Relaxed structures: WMoSTe3

Biaxial strain was applied to WMoSTe3 in the (010) plane. Positive strain is tensile. Indices refer to the conventional cell of the ordered crystal (Imm2). The atoms and the rest of the lattice relaxed, so that the only stress is the imposed one.

WMoSTe3 (Imm2), relaxed in LDA (SIESTA):
{"group": "Imm2", "cell": {"a": 3.409, "b": 27.171, "c": 5.897}, "sites": [["Mo", "2a", 0, 0, 0.686], ["Mo", "2b", 0, 0.5, 0.6445], ["S", "4d", 0, 0.4442, 0.3304], ["Te", "4d", 0, 0.0662, 0.3348], ["Te", "4d", 0, 0.1814, 0.6696], ["Te", "4d", 0, 0.3185, 0.6657], ["W", "4d", 0, 0.2496, 0.3342]]}

WMoSTe3 (Imm2), -1% biaxial strain in the (010) plane, relaxed in rev-vdW-DF2 (Quantum ESPRESSO):
{"group": "Imm2", "cell": {"a": 3.417, "b": 27.851, "c": 5.916}, "sites": [["Mo", "2a", 0, 0, 0.6452], ["Mo", "2b", 0, 0.5, 0.6847], ["S", "4d", 0, 0.055, 0.3302], ["Te", "4d", 0, 0.1825, 0.6662], ["Te", "4d", 0, 0.3176, 0.6696], ["Te", "4d", 0, 0.4347, 0.3345], ["W", "4d", 0, 0.2503, 0.3345]]}

WMoSTe3 (Imm2), -1% biaxial strain in the (010) plane, relaxed in LDA (SIESTA):
{"group": "Imm2", "cell": {"a": 3.375, "b": 27.338, "c": 5.838}, "sites": [["Mo", "2a", 0, 0, 0.646], ["Mo", "2b", 0, 0.5, 0.6846], ["S", "4d", 0, 0.0557, 0.3305], ["Te", "4d", 0, 0.1814, 0.6657], ["Te", "4d", 0, 0.3187, 0.6696], ["Te", "4d", 0, 0.4336, 0.3348], ["W", "4d", 0, 0.2504, 0.3342]]}

WMoSTe3 (Imm2), -2% biaxial strain in the (010) plane, relaxed in rev-vdW-DF2 (Quantum ESPRESSO):
{"group": "Imm2", "cell": {"a": 3.383, "b": 28.022, "c": 5.856}, "sites": [["Mo", "2a", 0, 0, 0.3168], ["Mo", "2b", 0, 0.5, 0.3535], ["S", "4d", 0, 0.4451, 0.6698], ["Te", "4d", 0, 0.0655, 0.6657], ["Te", "4d", 0, 0.1823, 0.3303], ["Te", "4d", 0, 0.3176, 0.3336], ["W", "4d", 0, 0.2497, 0.6654]]}

WMoSTe3 (Imm2), -2% biaxial strain in the (010) plane, relaxed in LDA (SIESTA):
{"group": "Imm2", "cell": {"a": 3.341, "b": 27.508, "c": 5.779}, "sites": [["Mo", "2a", 0, 0, 0.683], ["Mo", "2b", 0, 0.5, 0.6472], ["S", "4d", 0, 0.4444, 0.3303], ["Te", "4d", 0, 0.0667, 0.3345], ["Te", "4d", 0, 0.1811, 0.6697], ["Te", "4d", 0, 0.3187, 0.666], ["W", "4d", 0, 0.2497, 0.3344]]}

WMoSTe3 (Imm2), -3% biaxial strain in the (010) plane, relaxed in rev-vdW-DF2 (Quantum ESPRESSO):
{"group": "Imm2", "cell": {"a": 3.348, "b": 28.192, "c": 5.796}, "sites": [["Mo", "2a", 0, 0, 0.3522], ["Mo", "2b", 0, 0.5, 0.3182], ["S", "4d", 0, 0.0548, 0.6698], ["Te", "4d", 0, 0.1823, 0.3335], ["Te", "4d", 0, 0.3179, 0.3303], ["Te", "4d", 0, 0.4342, 0.6658], ["W", "4d", 0, 0.2503, 0.6653]]}

WMoSTe3 (Imm2), -3% biaxial strain in the (010) plane, relaxed in LDA (SIESTA):
{"group": "Imm2", "cell": {"a": 3.307, "b": 27.684, "c": 5.72}, "sites": [["Mo", "2a", 0, 0, 0.6484], ["Mo", "2b", 0, 0.5, 0.6813], ["S", "4d", 0, 0.0555, 0.3302], ["Te", "4d", 0, 0.1812, 0.6663], ["Te", "4d", 0, 0.319, 0.6698], ["Te", "4d", 0, 0.4331, 0.3342], ["W", "4d", 0, 0.2503, 0.3346]]}

WMoSTe3 (Imm2), -3% biaxial strain in the (010) plane, other dimensions held, relaxed in rev-vdW-DF2 (Quantum ESPRESSO):
{"group": "Imm2", "cell": {"a": 3.348, "b": 27.71, "c": 5.796}, "sites": [["Mo", "2a", 0, 0, 0.3176], ["Mo", "2b", 0, 0.5, 0.3526], ["S", "4d", 0, 0.4442, 0.6698], ["Te", "4d", 0, 0.0666, 0.6657], ["Te", "4d", 0, 0.181, 0.33], ["Te", "4d", 0, 0.3188, 0.334], ["W", "4d", 0, 0.2496, 0.6654]]}

WMoSTe3 (Imm2), -3% biaxial strain in the (010) plane, other dimensions held, relaxed in LDA (SIESTA):
{"group": "Imm2", "cell": {"a": 3.307, "b": 27.171, "c": 5.72}, "sites": [["Mo", "2a", 0, 0, 0.6822], ["Mo", "2b", 0, 0.5, 0.6477], ["S", "4d", 0, 0.4433, 0.3301], ["Te", "4d", 0, 0.0678, 0.3343], ["Te", "4d", 0, 0.1798, 0.6703], ["Te", "4d", 0, 0.3199, 0.6657], ["W", "4d", 0, 0.2496, 0.3346]]}
